Relaxed structures: In4AlSb5

Hydrostatic pressure was applied to In4AlSb5. The atoms and the lattice relaxed at each pressure.

In4AlSb5 (Imm2), at 0.5 GPa, relaxed in PBEsol (VASP):
{"group": "Imm2", "cell": {"a": 4.557, "b": 22.707, "c": 6.403}, "sites": [["Al", "2a", 0, 0, 0.9997], ["In", "4d", 0, 0.1977, 0.0013], ["In", "4d", 0, 0.4028, 0.9995], ["Sb", "2b", 0, 0.5, 0.7259], ["Sb", "4d", 0, 0.095, 0.7558], ["Sb", "4d", 0, 0.3001, 0.7557]]}

In4AlSb5 (Imm2), at 1 GPa, relaxed in PBEsol (VASP):
{"group": "Imm2", "cell": {"a": 4.541, "b": 22.628, "c": 6.379}, "sites": [["Al", "2a", 0, 0, 0.9999], ["In", "4d", 0, 0.1976, 0.0013], ["In", "4d", 0, 0.4028, 0.9995], ["Sb", "2b", 0, 0.5, 0.7258], ["Sb", "4d", 0, 0.095, 0.7557], ["Sb", "4d", 0, 0.3, 0.7557]]}

In4AlSb5 (Imm2), at 1.5 GPa, relaxed in PBEsol (VASP):
{"group": "Imm2", "cell": {"a": 4.527, "b": 22.556, "c": 6.357}, "sites": [["Al", "2a", 0, 0, 0.9999], ["In", "4d", 0, 0.1976, 0.9988], ["In", "4d", 0, 0.4028, 0.0006], ["Sb", "2b", 0, 0.5, 0.2743], ["Sb", "4d", 0, 0.0949, 0.2443], ["Sb", "4d", 0, 0.3, 0.2442]]}

In4AlSb5 (Imm2), at 2 GPa, relaxed in PBEsol (VASP):
{"group": "Imm2", "cell": {"a": 4.513, "b": 22.485, "c": 6.336}, "sites": [["Al", "2a", 0, 0, 0.9996], ["In", "4d", 0, 0.1976, 0.9989], ["In", "4d", 0, 0.4028, 0.0006], ["Sb", "2b", 0, 0.5, 0.2744], ["Sb", "4d", 0, 0.0949, 0.2443], ["Sb", "4d", 0, 0.3, 0.2442]]}
